Crystal record: Co2OS (Pmmn)

This crystal was derived from Mg2OS (Pmmn) by replacing Mg by Co.

Method
Quantum ESPRESSO relaxed the cell in PBEsol, with GBRV 1.5 ultrasoft PBEsol pseudopotentials, cutoffs of 45 Ry for the orbitals and 360 Ry for the density, and Gaussian smearing of 0.1 eV. That geometry also served for mTASK (VASP). A copy was also relaxed with the machine-learned potential CHGNet 0.3.0 and r2SCAN (VASP).

Computing times, on virtual CPUs of a shared Intel Xeon server
Method | k-points | One run
PBEsol (Quantum ESPRESSO) | 11×9×5 | 2.2 min on 6 CPUs
r2SCAN (VASP) | 11×9×5 | not given
mTASK (VASP) | 11×9×5 | not given
HSE06 (VASP) | 6×5×3 | not given
CHGNet 0.3.0 | n/a | under 1 s on 1 CPU
PBEsol+DMFT (w2dynamics) | 12×10×6 | not given
One run is the wall time to compute the 8-atom cell from scratch, at fixed geometry with those k-points, plus any analysis of its bands, orbitals and charges, which differs between methods. DMFT's k-points and times are for primitive cells, which can have fewer atoms, and one run covers its bands and all the iterations of its loop.

A machine-learned potential finds that this structure, once disturbed, distorts and gains at least 6 meV per atom. The properties listed below are for a state with no moment on Co. The formation energy's elemental references include the S8 molecule. mTASK is a more strongly nonlocal form of the meta-GGA TASK, made for the gaps of low-dimensional materials. The density of states is a broadened average over interpolated bands, and can be 20% or more from the value at the Fermi level itself. A review of the runs doubts the band gap and density of states from r2SCAN (VASP), mTASK (VASP) and HSE06 (VASP), as a missing or small moment may come from starting with too little spin, or none.

Structure
The crystal is orthorhombic (Pmmn). Its primitive cell in extended XYZ format, in Å:
8
Lattice="2.9856 0 0 0 3.9005 0 0 0 6.9483" pbc="T T T"
O 0 0 2.997
O 1.493 1.95 3.951
Co 0 0 1.114
Co 1.493 1.95 5.834
Co 0 1.95 2.602
Co 1.493 0 4.347
S 0 0 5.888
S 1.493 1.95 1.061

Properties
Property | Method and value
Formation energy (eV/atom) | PBEsol gives −0.497, r2SCAN gives −0.489
Volume per atom (Å³) | PBEsol gives 10.11, CHGNet 0.3.0 gives 12.01, r2SCAN gives 10.43
Density of states at E_F (states/eV per atom) | PBEsol gives 0.71, r2SCAN gives 0.59, mTASK gives 0.32

It has no band gap in PBEsol, and the states at the Fermi level are mainly Co d. Dynamical mean-field theory (PBEsol+DMFT in w2dynamics; U = 8.1 eV and J = 0.88 eV on Co d; a static U of 8 eV on O p and 3 eV on S p) describes the paramagnet at 600 K. Such results depend on U and J, and some true Mott insulators stay metals. The paramagnet is a Fermi liquid. It has a mass enhancement of 2.3 and no large unscreened d moment.

Stability
At 0 K, CHGNet 0.3.0 finds it unstable, with imaginary vibration at the zone centre (down to 48i cm⁻¹).